Relaxed structures: TaSnTe4

Biaxial strain was applied to a sheet of TaSnTe4 in its plane. Positive strain is tensile. Only the atoms relaxed in the strained cells.

A sheet of TaSnTe4, relaxed in PBEsol (our DFT code):
6
Lattice="7.3004 0 0 0 3.7314 0 0 0 16.4487" pbc="T T F"
Te 2.144 0 6.487
Te 6.124 1.866 6.521
Ta 0 0 8.224
Sn 3.65 1.866 8.224
Te 1.176 1.866 9.928
Te 5.156 0 9.962

A sheet of TaSnTe4, relaxed in r2SCAN (our DFT code):
6
Lattice="7.376 0 0 0 3.8252 0 0 0 16.4487" pbc="T T F"
Te 2.196 0 6.504
Te 6.202 1.913 6.532
Ta 0 0 8.224
Sn 3.688 1.913 8.224
Te 5.18 0 9.945
Te 1.174 1.913 9.917

A sheet of TaSnTe4, relaxed in PBE (CP2K):
6
Lattice="7.4448 0 0 0 3.86 0 0 0 16.4487" pbc="T T F"
Te 2.174 0 6.466
Te 6.272 1.93 6.516
Ta 0 0 8.224
Sn 3.722 1.93 8.224
Te 1.172 1.93 9.932
Te 5.271 0 9.983

A sheet of TaSnTe4, +1% biaxial strain in its plane, relaxed in PBEsol (our DFT code):
6
Lattice="7.3751 0 0 0 3.7687 0 0 0 16.4487" pbc="T T F"
Te 2.164 0 6.505
Te 6.196 1.884 6.536
Ta 0 0 8.224
Sn 3.688 1.884 8.224
Te 5.211 0 9.944
Te 1.179 1.884 9.913

A sheet of TaSnTe4, +2% biaxial strain in its plane, relaxed in PBEsol (our DFT code):
6
Lattice="7.4481 0 0 0 3.8061 0 0 0 16.4487" pbc="T T F"
Te 2.183 0 6.523
Te 6.266 1.903 6.551
Ta 0 0 8.224
Sn 3.724 1.903 8.224
Te 5.265 0 9.925
Te 1.182 1.903 9.897

A sheet of TaSnTe4, +3% biaxial strain in its plane, relaxed in PBEsol (our DFT code):
6
Lattice="7.5212 0 0 0 3.8434 0 0 0 16.4487" pbc="T T F"
Te 2.201 0 6.541
Te 6.336 1.922 6.567
Ta 0 0 8.224
Sn 3.761 1.922 8.224
Te 5.32 0 9.907
Te 1.185 1.922 9.881

A sheet of TaSnTe4, +3% biaxial strain in its plane, relaxed in r2SCAN (our DFT code):
6
Lattice="7.5989 0 0 0 3.9392 0 0 0 16.4487" pbc="T T F"
Te 2.24 0 6.552
Te 6.414 1.97 6.577
Ta 0 0 8.224
Sn 3.799 1.97 8.224
Te 5.359 0 9.897
Te 1.185 1.97 9.871

A sheet of TaSnTe4, +3% biaxial strain in its plane, relaxed in PBE (CP2K):
6
Lattice="7.6691 0 0 0 3.9758 0 0 0 16.4487" pbc="T T F"
Te 2.221 0 6.515
Te 6.489 1.988 6.56
Ta 0 0 8.224
Sn 3.835 1.988 8.224
Te 5.448 0 9.934
Te 1.18 1.988 9.888
